Computed properties of CoAgAl4 (R-3m)

The starting structure is that of PtAl2 (Fm-3m), with Pt replaced by equal parts of Co and Ag in one ordered arrangement.

How was it computed?
Structure relaxed by PBE in a DFT program. Relaxed separately: the machine-learned potential SevenNet-l3i5.

Computing times, on virtual CPUs of a shared Intel Xeon (Granite Rapids) server
Method | k-points | One run
PBE | 10×10×10 | 54 s on 1 CPU
r2SCAN | 10×10×10 | 2.4 min on 1 CPU
SevenNet-l3i5 | n/a | under 1 s on 1 CPU
One run is the wall time to compute the 6-atom cell from scratch, at fixed geometry with those k-points, plus any analysis of its bands, orbitals and charges, which differs between methods.

The density of states is a broadened average over interpolated bands, and can be 20% or more from the value at the Fermi level itself. The properties listed below are for a state with no moment on Co.

Where are the atoms?
data_CoAgAl4
_symmetry_space_group_name_H-M 'R-3m'
_symmetry_Int_Tables_number 166
_cell_length_a 4.141
_cell_length_b 4.141
_cell_length_c 20.673
_cell_angle_alpha 90
_cell_angle_beta 90
_cell_angle_gamma 120
loop_
_atom_site_label
_atom_site_fract_x
_atom_site_fract_y
_atom_site_fract_z
Al1 0 0 0.3648
Al2 0 0 0.1135
Co1 0 0 0
Ag1 0 0 0.5

What does the calculation predict?
Property | PBE | SevenNet-l3i5
Formation energy (eV/atom) | −0.185 | −0.288
Volume per atom (Å³) | 17.05 | 17.21
Bulk modulus (GPa) | 94 | 102
Density of states at E_F (states/eV per atom) | 0.51 | n/a
Shear modulus (GPa) | 33 | 27
Highest phonon at Γ (cm⁻¹) | 330 | 397

It has no band gap in PBE. The force field EAM has no result, as it relaxes the parent to another structure.

What is known of its stability?
At 0 K, PBE finds no imaginary vibration at the zone centre.